Tetragonal WPd6Ga from first principles

WPd6Ga was built from WPd6In (P4/mmm) by replacing In by Ga.

We optimised the atoms and lattice with plane-wave r2SCAN in VASP, keeping the symmetry. We then ran the hybrid HSE06 (VASP) on the result. For comparison we relaxed it with PBEsol (GPAW) and the machine-learned potential MACE-MPA-0.

Computing times, on virtual CPUs of a shared Intel Xeon server
Method | k-points | One run
r2SCAN (VASP) | 9×9×5 | not given
r2SCAN (GPAW) | 9×9×5 | 3.1 min on 8 CPUs
PBEsol (GPAW) | 9×9×5 | 2.9 min on 2 CPUs
TM (VASP) | 9×9×5 | not given
HSE06 (VASP) | 8×8×4 | not given
MACE-MPA-0 | n/a | under 1 s on 1 CPU
One run is the wall time to compute the 8-atom cell from scratch, at fixed geometry with those k-points, plus any analysis of its bands, orbitals and charges, which differs between methods. HSE06 (VASP) takes its exact exchange from every second k-point along each axis.

HSE06 tends to make a metal's bands too wide and its moments too large, so a GGA is often nearer to measurement. The density of states is a broadened average over interpolated bands, and can be 20% or more from the value at the Fermi level itself. The k-mesh alone can make changes of about 3% in the density of states, so its trend here is hardly resolved.

The crystal is tetragonal (P4/mmm). Its primitive cell in extended XYZ format, in Å:
8
Lattice="0 0 3.8884 -3.8884 0 0 0 -7.8423 0" pbc="T T T"
Pd -1.944 0 1.944
Pd -1.944 -3.921 1.944
Pd -1.944 -1.916 0
Pd -1.944 -5.926 0
Pd 0 -1.916 1.944
Pd 0 -5.926 1.944
Ga 0 -3.921 0
W 0 0 0

Formation energy (eV/atom): r2SCAN gives −0.237, PBEsol gives −0.292, MACE-MPA-0 gives −0.278
Volume per atom (Å³): r2SCAN gives 14.82, PBEsol gives 14.51, MACE-MPA-0 gives 15.18
Bulk modulus (GPa): MACE-MPA-0 gives 181
Density of states at E_F (states/eV per atom): r2SCAN gives 0.65, HSE06 gives 0.37, PBEsol gives 0.69

It has no band gap in r2SCAN, and the states at the Fermi level are mainly Pd d and W d. It has none in HSE06 either. The hybrid sX-LDA in the program VASP has no result, as it failed a test of convergence.

At 0 K, MACE-MPA-0 finds no imaginary vibration in a supercell of 32 atoms.